Relaxed structures: AgAu3O4

The Ag and Au atoms of AgAu3O4 were arranged in different patterns on the sites that they share. All patterns used one cell of 16 atoms with 8 of these sites, and the atoms and the lattice relaxed.

AgAu3O4 (P-1), P-1 order with 46% unlike pairs, relaxed in r2SCAN (VASP):
{"group": "P-1", "cell": {"a": 6.715, "b": 6.724, "c": 6.769, "alpha": 67.07, "beta": 78.38, "gamma": 63.46}, "sites": [["Ag", "1a", 0, 0, 0], ["Ag", "1f", 0.5, 0, 0.5], ["Au", "1d", 0.5, 0, 0], ["Au", "1e", 0.5, 0.5, 0], ["Au", "1g", 0, 0.5, 0.5], ["Au", "1h", 0.5, 0.5, 0.5], ["Au", "2i", 0.0051, 0.7528, 0.7511], ["O", "2i", 0.3186, 0.3081, 0.5791], ["O", "2i", 0.3237, 0.1477, 0.2216], ["O", "2i", 0.3329, 0.7947, 0.0764], ["O", "2i", 0.3389, 0.6591, 0.7212]]}

AgAu3O4 (P-1), P-1 order with 46% unlike pairs, relaxed in PBEsol (Quantum ESPRESSO):
{"group": "P-1", "cell": {"a": 6.623, "b": 6.711, "c": 6.748, "alpha": 68.6, "beta": 79.58, "gamma": 63.45}, "sites": [["Ag", "1a", 0, 0, 0], ["Ag", "1f", 0.5, 0, 0.5], ["Au", "1d", 0.5, 0, 0], ["Au", "1e", 0.5, 0.5, 0], ["Au", "1g", 0, 0.5, 0.5], ["Au", "1h", 0.5, 0.5, 0.5], ["Au", "2i", 0.0054, 0.7503, 0.7523], ["O", "2i", 0.3205, 0.3066, 0.5855], ["O", "2i", 0.3254, 0.1575, 0.2168], ["O", "2i", 0.3343, 0.793, 0.0829], ["O", "2i", 0.3406, 0.6644, 0.7193]]}

AgAu3O4 (P-1), P-1 order with 57% unlike pairs, relaxed in r2SCAN (VASP):
{"group": "P-1", "cell": {"a": 3.722, "b": 5.587, "c": 6.619, "alpha": 112.28, "beta": 101.44, "gamma": 91.01}, "sites": [["Ag", "1g", 0, 0.5, 0.5], ["Au", "1d", 0.5, 0, 0], ["Au", "1e", 0.5, 0.5, 0], ["Au", "1f", 0.5, 0, 0.5], ["O", "2i", 0.2185, 0.8891, 0.6839], ["O", "2i", 0.4518, 0.3774, 0.6687]]}

AgAu3O4 (P-1), P-1 order with 57% unlike pairs, relaxed in PBEsol (Quantum ESPRESSO):
{"group": "P-1", "cell": {"a": 3.766, "b": 5.531, "c": 6.543, "alpha": 111.83, "beta": 102.23, "gamma": 90.7}, "sites": [["Ag", "1g", 0, 0.5, 0.5], ["Au", "1d", 0.5, 0, 0], ["Au", "1e", 0.5, 0.5, 0], ["Au", "1f", 0.5, 0, 0.5], ["O", "2i", 0.2122, 0.8934, 0.6824], ["O", "2i", 0.4608, 0.3807, 0.6676]]}

AgAu3O4 (P1), relaxed in PBEsol (Quantum ESPRESSO):
16
Lattice="6.4982 2.0162 0.0187 -2.2683 -3.7892 5.0865 2.1171 -3.7752 -5.1412" pbc="T T T"
O 3.923 -3.377 -4.499
O 5.613 -1.381 -3.199
Ag 4.245 -2.788 -2.554
Au 7.455 -1.763 -2.554
O 2.804 -4.149 -1.946
O 4.541 -2.263 -0.55
Au 3.053 -4.683 -0.032
Au 6.372 -1.753 0.035
Au 3.178 -0.91 0.042
Ag 6.434 1.936 0.017
O 1.739 -3.291 0.613
O 3.375 -1.436 1.993
Au 1.994 -2.805 2.566
Au 5.27 -1.818 2.582
O 0.661 -4.198 3.174
O 2.243 -2.289 4.483

AgAu3O4 (P-1), P-1 order with 43% unlike pairs, relaxed in r2SCAN (VASP):
{"group": "P-1", "cell": {"a": 3.723, "b": 5.587, "c": 6.619, "alpha": 112.26, "beta": 101.48, "gamma": 90.98}, "sites": [["Ag", "1c", 0, 0.5, 0], ["Au", "1d", 0.5, 0, 0], ["Au", "1f", 0.5, 0, 0.5], ["Au", "1h", 0.5, 0.5, 0.5], ["O", "2i", 0.2186, 0.8891, 0.1838], ["O", "2i", 0.4521, 0.3774, 0.1687]]}

AgAu3O4 (P-1), P-1 order with 43% unlike pairs, relaxed in PBEsol (Quantum ESPRESSO):
{"group": "P-1", "cell": {"a": 3.767, "b": 5.53, "c": 6.544, "alpha": 111.82, "beta": 102.27, "gamma": 90.68}, "sites": [["Ag", "1c", 0, 0.5, 0], ["Au", "1d", 0.5, 0, 0], ["Au", "1f", 0.5, 0, 0.5], ["Au", "1h", 0.5, 0.5, 0.5], ["O", "2i", 0.2123, 0.8934, 0.1823], ["O", "2i", 0.461, 0.3807, 0.1677]]}
